Relaxed structures: NbSiC2

The amount of Ga in NbSiC2 was varied, by putting it in place of one Si atom (site 2 of 2) in cells of 32 and 16 atoms. In each cell the atoms and the lattice relaxed.

NbSiC2 (P3m1), relaxed in LDA (GPAW):
{"group": "P3m1", "cell": {"a": 3.174, "c": 10.839}, "sites": [["C", "1a", 0, 0, 0.2519], ["C", "1b", "1/3", "2/3", 0.7503], ["C", "1c", "2/3", "1/3", 0.0243], ["C", "1c", "2/3", "1/3", 0.4791], ["Nb", "1b", "1/3", "2/3", 0.9399], ["Nb", "1c", "2/3", "1/3", 0.6773], ["Si", "1a", 0, 0, 0.4295], ["Si", "1c", "2/3", "1/3", 0.1996]]}

NbSiC2 (P3m1), relaxed in revTPSS (VASP):
{"group": "P3m1", "cell": {"a": 3.198, "c": 10.982}, "sites": [["C", "1a", 0, 0, 0.2521], ["C", "1b", "1/3", "2/3", 0.7506], ["C", "1c", "2/3", "1/3", 0.0269], ["C", "1c", "2/3", "1/3", 0.477], ["Nb", "1b", "1/3", "2/3", 0.9404], ["Nb", "1c", "2/3", "1/3", 0.6758], ["Si", "1a", 0, 0, 0.4285], ["Si", "1c", "2/3", "1/3", 0.2006]]}

Ga substituting for Si (site 2 of 2) in NbSiC2 (P3m1), 12.5% Ga, relaxed in LDA (GPAW) (doubtful):
{"group": "P3m1", "cell": {"a": 6.403, "c": 10.801}, "sites": [["C", "1a", 0, 0, 0.0034], ["C", "1a", 0, 0, 0.4809], ["C", "1b", "1/3", "2/3", 0.7505], ["C", "1c", "2/3", "1/3", 0.2523], ["C", "3d", 0.0015, 0.5008, 0.0245], ["C", "3d", 0.1743, 0.3486, 0.2543], ["C", "3d", 0.3341, 0.167, 0.748], ["C", "3d", 0.5005, 0.0009, 0.4817], ["Ga", "1a", 0, 0, 0.2005], ["Nb", "1a", 0, 0, 0.6786], ["Nb", "1b", "1/3", "2/3", 0.9415], ["Nb", "3d", 0.0013, 0.5006, 0.6783], ["Nb", "3d", 0.3397, 0.1698, 0.9386], ["Si", "1c", "2/3", "1/3", 0.4301], ["Si", "3d", 0.0042, 0.5021, 0.2024], ["Si", "3d", 0.1673, 0.3347, 0.4289]]}

Ga substituting for Si (site 2 of 2) in NbSiC2 (P3m1), 25% Ga, relaxed in LDA (GPAW) (doubtful):
16
Lattice="3.211 0 0 -1.6055 2.7808 0 0 0 21.7656" pbc="T T T"
C 0 1.854 0.075
Ga 0 1.854 2.181
C 1.606 0.927 2.889
Si 1.606 0.927 4.74
C 0 1.854 5.341
Nb 0 1.854 7.439
C 0 0 8.209
Nb 0 0 10.259
C 0 1.854 11.144
Si 0 1.854 13.05
C 1.606 0.927 13.607
Si 1.606 0.927 15.534
C 0 1.854 16.061
Nb 0 1.854 18.214
C 0 0 18.96
Nb 0 0 21.024

Ga substituting for Si (site 2 of 2) in NbSiC2 (P3m1), 25% Ga, relaxed in revTPSS (VASP):
16
Lattice="3.2329 0 0 -1.6164 2.7997 0 0 0 22.0416" pbc="T T T"
C 0 1.866 0.115
Ga 0 1.866 2.225
C 1.616 0.933 2.909
Si 1.616 0.933 4.779
C 0 1.866 5.374
Nb 0 1.866 7.51
C 0 0 8.313
Nb 0 0 10.394
C 0 1.866 11.315
Si 0 1.866 13.23
C 1.616 0.933 13.786
Si 1.616 0.933 15.725
C 0 1.866 16.246
Nb 0 1.866 18.434
C 0 0 19.208
Nb 0 0 21.303
